Relaxed structures: Sb4Se3Te3

Films of Sb4Se3Te3 with (010) faces were cut to different thicknesses. Each has the bulk's composition, and bare surfaces. Indices refer to the conventional cell of the ordered crystal (C2/m). On the hexagonal axes of the simpler crystal in which Se and Te aren't told apart, (010) is of the type {11-20}. The in-plane lattice was held at the bulk's, and all atoms relaxed.

Sb4Se3Te3 (C2/m), relaxed in PBE (VASP):
{"group": "C2/m", "cell": {"a": 20.971, "b": 4.2, "c": 7.279, "beta": 95.96}, "sites": [["Sb", "4i", 0.0912, 0.5, 0.1812], ["Sb", "4i", 0.0946, 0, 0.7052], ["Se", "2a", 0, 0, 0], ["Se", "4i", 0.1675, 0.5, 0.8856], ["Te", "2d", 0, 0.5, 0.5], ["Te", "4i", 0.1743, 0, 0.3818]]}

The (010) surface of Sb4Se3Te3 (C2/m), 4.2 Å film, relaxed in PBE (VASP):
20
Lattice="7.2792 0.021 0 -2.2425 20.8484 0 0 0 15.0751" pbc="T T F"
Te 3.64 0.01 5.506
Sb 0.652 1.863 5.651
Sb 4.384 19.007 5.651
Se 5.752 3.432 5.843
Se -0.715 17.437 5.843
Se 0 0 7.419
Te 2.052 3.551 7.377
Te 2.985 17.318 7.377
Sb 4.427 1.937 7.459
Sb 0.61 18.933 7.459
Sb 1.731 8.508 7.616
Sb 3.306 12.361 7.616
Te 4.106 6.894 7.698
Se -1.121 10.424 7.656
Te 0.93 13.975 7.698
Se 0.406 7.013 9.232
Se 4.631 13.856 9.232
Sb 5.506 8.583 9.424
Sb -0.469 12.287 9.424
Te 2.518 10.435 9.569

The (010) surface of Sb4Se3Te3 (C2/m), 6.2 Å film, relaxed in PBE (VASP):
30
Lattice="7.2792 0.021 0 -2.2425 20.8484 0 0 0 17.1501" pbc="T T F"
Te 3.64 0.01 6.388
Te 3.86 6.876 6.433
Te 1.176 13.993 6.433
Sb 1.497 8.422 6.492
Sb 3.54 12.447 6.492
Se 6.756 3.222 6.59
Se -1.121 10.424 6.638
Se -1.719 17.647 6.59
Sb 1.815 2.248 7.137
Sb 3.222 18.621 7.137
Se 0 0 8.575
Sb 5.35 2.069 8.575
Te 3.367 4.551 8.575
Se 0.393 7.149 8.575
Sb 5.243 8.739 8.575
Te 2.518 10.435 8.575
Sb -0.207 12.13 8.575
Se 4.644 13.72 8.575
Te 1.669 16.318 8.575
Sb -0.313 18.8 8.575
Sb 1.815 2.248 10.013
Sb 3.222 18.621 10.013
Se -1.121 10.424 10.512
Se 6.756 3.222 10.56
Se -1.719 17.647 10.56
Te 3.86 6.876 10.717
Sb 1.497 8.422 10.659
Sb 3.54 12.447 10.659
Te 1.176 13.993 10.717
Te 3.64 0.01 10.762

The (010) surface of Sb4Se3Te3 (C2/m), 8.3 Å film, relaxed in PBE (VASP):
40
Lattice="7.2792 0.021 0 -2.2425 20.8484 0 0 0 19.2252" pbc="T T F"
Te 3.984 6.897 5.185
Sb 1.608 8.516 5.169
Se -1.121 10.424 5.2
Sb 3.429 12.354 5.169
Te 1.053 13.973 5.185
Se 0.32 6.975 6.784
Se 4.717 13.895 6.784
Sb 5.372 8.554 6.959
Sb -0.335 12.315 6.959
Te 2.518 10.435 7.132
Te 3.64 0.01 7.587
Sb 0.735 1.878 7.581
Sb 4.302 18.991 7.581
Se 5.828 3.442 7.654
Se -0.792 17.427 7.654
Se 0 0 9.348
Te 2.11 3.588 9.337
Te 2.926 17.282 9.337
Sb 4.562 2.03 9.431
Sb 0.474 18.839 9.431
Sb 1.596 8.415 9.794
Sb 3.441 12.455 9.794
Te 4.048 6.857 9.888
Se -1.121 10.424 9.877
Te 0.989 14.012 9.888
Se 0.33 7.003 11.571
Sb 5.423 8.567 11.644
Te 2.518 10.435 11.638
Sb -0.387 12.303 11.644
Se 4.707 13.867 11.571
Te 3.64 0.01 12.093
Sb 0.786 1.891 12.266
Sb 4.251 18.979 12.266
Se 5.838 3.47 12.441
Se -0.801 17.399 12.441
Se 0 0 14.025
Te 2.174 3.549 14.04
Te 2.862 17.321 14.04
Sb 4.55 1.93 14.056
Sb 0.487 18.94 14.056
